Relaxed structures: SnTe

Hydrostatic pressure was applied to SnTe. The atoms and the lattice relaxed at each pressure.

SnTe (Fm-3m), at 1.5 GPa, relaxed in PBEsol (VASP):
{"group": "Fm-3m", "cell": {"a": 6.224}, "sites": [["Sn", "4a", 0, 0, 0], ["Te", "4b", 0, 0, 0.5]]}

SnTe (Fm-3m), at 1.5 GPa, relaxed in r2SCAN+SOC (VASP):
{"group": "Fm-3m", "cell": {"a": 6.303}, "sites": [["Sn", "4a", 0, 0, 0], ["Te", "4b", 0, 0, 0.5]]}

SnTe (Fm-3m), at 3 GPa, relaxed in PBEsol (VASP):
{"group": "Fm-3m", "cell": {"a": 6.17}, "sites": [["Sn", "4a", 0, 0, 0], ["Te", "4b", 0, 0, 0.5]]}

SnTe (Fm-3m), at 3 GPa, relaxed in r2SCAN+SOC (VASP):
{"group": "Fm-3m", "cell": {"a": 6.244}, "sites": [["Sn", "4a", 0, 0, 0], ["Te", "4b", 0, 0, 0.5]]}

SnTe (Fm-3m), at 6 GPa, relaxed in PBEsol (VASP):
{"group": "Fm-3m", "cell": {"a": 6.078}, "sites": [["Sn", "4a", 0, 0, 0], ["Te", "4b", 0, 0, 0.5]]}

SnTe (Fm-3m), at 6 GPa, relaxed in PBE (Quantum ESPRESSO):
{"group": "Fm-3m", "cell": {"a": 6.158}, "sites": [["Sn", "4a", 0, 0, 0], ["Te", "4b", 0, 0, 0.5]]}

SnTe (Fm-3m), at 6 GPa, relaxed in r2SCAN+SOC (VASP):
{"group": "Fm-3m", "cell": {"a": 6.143}, "sites": [["Sn", "4a", 0, 0, 0], ["Te", "4b", 0, 0, 0.5]]}
